Crystal record: PbVS3 (P63/mmc)

PbVS3 was built from BaZrSe3 (P63/mmc) by replacing Se by S, then replacing Zr by Hf, then replacing Hf by V, then replacing Ba by Pb.

How was it computed?
We optimised the atoms and lattice with plane-wave PBE, keeping the symmetry. We then ran the hybrid HSE06 on the result. For comparison we relaxed it with the machine-learned potential MACE-MPA-0.

Computing times, on virtual CPUs of a shared Intel Xeon (Granite Rapids) server
Method | k-points | One run
PBE | 5×5×6 | 65 s on 1 CPU
r2SCAN+rVV10 | 5×5×6 | 4.3 min on 1 CPU
HSE06 | 3×3×3 | 4.2 min on 2 CPUs
MACE-MPA-0 | n/a | under 1 s on 1 CPU
One run is the wall time to compute the 10-atom cell from scratch, at fixed geometry with those k-points, plus any analysis of its bands, orbitals and charges, which differs between methods.

A machine-learned potential finds that this structure, once disturbed, distorts and gains at least 82 meV per atom. The density of states is a broadened average over interpolated bands, and can be 20% or more from the value at the Fermi level itself. The formation energy's elemental references include the S8 molecule. Bulk PbVS3 was computed with parallel spins. At its relaxed geometry under PBE, the lower of two antiparallel starts ends within 15 meV per magnetic atom, so the true order is left open.

Where are the atoms?
The crystal is hexagonal, P63/mmc (No. 194), with a = 6.583 Å, c = 5.495 Å. Its sites are S 6h (0.1688, 0.3377, 1/4); V 2a (0, 0, 0); Pb 2d (2/3, 1/3, 1/4).

What is known of its stability?
At 0 K, MACE-MPA-0 finds it unstable, with imaginary vibration at the zone centre (down to 110i cm⁻¹).

What does the calculation predict?
Formation energy (eV/atom): PBE gives −0.557, MACE-MPA-0 gives −0.581
Spin moment per atom (μB): PBE gives 0.11, HSE06 gives 0.20
Volume per atom (Å³): PBE gives 20.63, MACE-MPA-0 gives 20.38
Density of states at E_F (states/eV per atom): PBE gives 0.69

It has no band gap in PBE, and the states at the Fermi level are mainly V d.